Crystal record: Na2NiAlF7 (Imma)

The starting structure is Materials Project mp-554507.

How was it computed?
Structure relaxed by PBEsol in a DFT program. Also run on that structure: the hybrid HSE06.

Computing times, on virtual CPUs of a shared Intel Xeon (Granite Rapids) server
Method | k-points | One run
PBEsol | 4×4×4 | 2.8 min on 2 CPUs
r2SCAN | 4×4×4 | 5.3 min on 2 CPUs
HSE06 | 2×2×2 | 4.8 min on 6 CPUs
One run is the wall time to compute the 22-atom cell from scratch, at fixed geometry with those k-points, plus any analysis of its bands, orbitals and charges, which differs between methods.

Bulk Na2NiAlF7 was computed with parallel spins. At its relaxed geometry under PBEsol, one antiparallel start ends within 15 meV per magnetic atom, so the true order is left open.

Where are the atoms?
The crystal is orthorhombic (Imma). Its primitive cell in fractional coordinates:
a, b, c = 7.142, 7.142, 7.142 Å; α, β, γ = 121.05°, 90.77°, 118.09°
F 0.5474 0.246 0.9241
F 0.1781 0.3767 0.4241
F 0.6214 0.8714 0.75
F 0.1364 0.721 0.4154
F 0.5474 0.6233 0.3014
F 0.1944 0.279 0.9154
F 0.3786 0.1286 0.25
F 0.8636 0.279 0.5846
F 0.8056 0.721 0.0846
F 0.4526 0.3767 0.6986
F 0.1781 0.754 0.8014
F 0.4526 0.754 0.0759
F 0.8219 0.6233 0.5759
F 0.8219 0.246 0.1986
Na 0 0 0.5
Na 0 0.5 0
Na 0 0 0
Na 0.5 0 0.5
Al 0.5 0.5 0
Al 0 0.5 0.5
Ni 0.5 0 0
Ni 0.5 0.5 0.5

What is known of its stability?
At 0 K, PBEsol finds no imaginary vibration at the zone centre, though the machine-learned potential SevenNet-0 finds it unstable, with imaginary vibration at the zone centre (down to 34i cm⁻¹).

What does the calculation predict?
Band gap (eV): PBEsol gives 1.44, HSE06 gives 6.33
Formation energy (eV/atom): PBEsol gives −2.777
Spin moment per atom (μB): PBEsol gives 0.18, HSE06 gives 0.18
Volume per atom (Å³): PBEsol gives 11.77

In PBEsol the valence edge is mainly Ni d; the conduction edge is mainly Ni d.

What has been measured?
The measured lattice constant a is 7.07 Å (quoted by Cai et al., 2009), while PBEsol gives 7.028 Å. The measured lattice constant c is 7.31 Å (quoted by Cai et al., 2009), while PBEsol gives 7.347 Å. The measured lattice constant b is 10.04 Å (quoted by Cai et al., 2009), while PBEsol gives 10.032 Å. The measured volume per atom is 11.79 Å³ (quoted by Cai et al., 2009), while PBEsol gives 11.77 Å³.